YSc3Ni4Bi4 (P-43m)

This crystal was modelled from YNiBi (F-43m) by replacing 75% of the Y by Sc in an ordered pattern.

Structure relaxed by PBEsol in the program VASP. Relaxed separately: the machine-learned potential PET-OMAD-S.

Computing times, on virtual CPUs of a shared Intel Xeon server
Method | k-points | One run
PBEsol (VASP) | 4×4×4 | 2.7 min on 1 CPU
PET-OMAD-S | n/a | under 1 s on 1 CPU
One run is the wall time to compute the 12-atom cell from scratch, at fixed geometry with those k-points, plus any analysis of its bands, orbitals and charges, which differs between methods.

The properties listed below are for a state with no moment on Ni. Spin-orbit coupling is left out of the properties listed below, though the crystal holds Bi. The thermal expansion is from quasi-harmonic theory to first order, for the perfect crystal. Against 85 measured crystals, PBEsol's mean coefficient was typically 8% off in insulators and 12% in metals, mostly too low, and one time in ten a quarter off or more. The phonons were computed in supercells, with k-meshes of their own. The learned potential's expansion is only a rough guide: typically 10% off PBEsol's, and at times a third or more.

The crystal is cubic, P-43m (No. 215), with a = 6.228 Å. Its sites are Ni 4e (0.246, 0.246, 0.754); Y 1b (1/2, 1/2, 1/2); Sc 3d (0, 0, 1/2); Bi 1a (0, 0, 0), 3c (0, 1/2, 1/2).

Method | Band gap (eV) | Formation energy (eV/atom) | Volume per atom (Å³) | Mean linear thermal expansion coefficient at 300 K (10⁻⁶/K)
PBEsol | 0.18 | −0.690 | 20.13 | 11.1
PET-OMAD-S | n/a | n/a | 20.11 | 12.0

The PBEsol gap is so narrow that the bands may be crossed or inverted. PBEsol in the program GPAW has no result, as it didn't converge within the allowed steps.

At 0 K, PBEsol finds no imaginary vibration at the zone centre. Its PBEsol energy of mixing from YNiBi and ScNiBi in the F-43m structure is +11 meV/atom.